Relaxed structures: BSiPN4

In BSiPN4, every P atom was replaced by As or Sb. Each began in the structure of BSiPN4, and the atoms and the lattice relaxed within its symmetry.

BSiPN4 (R3), relaxed in TM (VASP):
{"group": "R3", "cell": {"a": 4.583, "c": 13.583}, "sites": [["B", "3a", 0, 0, 0.3871], ["N", "3a", 0, 0, 0.8801], ["N", "9b", 0.0116, 0.3213, 0.3848], ["P", "3a", 0, 0, 0.7675], ["Si", "3a", 0, 0, 0.0001]]}

BSiAsN4 (R3), relaxed in TM (VASP):
{"group": "R3", "cell": {"a": 4.709, "c": 14.215}, "sites": [["As", "3a", 0, 0, 0.2313], ["B", "3a", 0, 0, 0.6161], ["N", "3a", 0, 0, 0.1139], ["N", "9b", 0.0085, 0.3111, 0.6167], ["Si", "3a", 0, 0, 0.9994]]}

BSiSbN4 (R3), held on the lattice of BSiPN4, relaxed in HSE06 (VASP):
{"group": "R3", "cell": {"a": 4.567, "c": 13.526}, "sites": [["B", "3a", 0, 0, 0.6207], ["N", "3a", 0, 0, 0.1094], ["N", "9b", 0.0178, 0.3947, 0.2818], ["Sb", "3a", 0, 0, 0.2379], ["Si", "3a", 0, 0, 0.9975]]}

BSiSbN4 (R3), held on the lattice of BSiPN4, relaxed in PBEsol (Quantum ESPRESSO):
{"group": "R3", "cell": {"a": 4.592, "c": 13.612}, "sites": [["B", "3a", 0, 0, 0.3795], ["N", "3a", 0, 0, 0.8903], ["N", "9b", 0.0614, 0.3512, 0.0517], ["Sb", "3a", 0, 0, 0.7619], ["Si", "3a", 0, 0, 0.0024]]}

BSiSbN4 (R3), held on the lattice of BSiPN4, relaxed in r2SCAN (VASP):
{"group": "R3", "cell": {"a": 4.575, "c": 13.533}, "sites": [["B", "3a", 0, 0, 0.3794], ["N", "3a", 0, 0, 0.8906], ["N", "9b", 0.0623, 0.3508, 0.0517], ["Sb", "3a", 0, 0, 0.7615], ["Si", "3a", 0, 0, 0.0025]]}

BSiSbN4 (R3), held on the lattice of BSiPN4, relaxed in TM (VASP):
{"group": "R3", "cell": {"a": 4.583, "c": 13.584}, "sites": [["B", "3a", 0, 0, 0.6201], ["N", "3a", 0, 0, 0.1106], ["N", "9b", 0.016, 0.3989, 0.2805], ["Sb", "3a", 0, 0, 0.2401], ["Si", "3a", 0, 0, 0.9986]]}
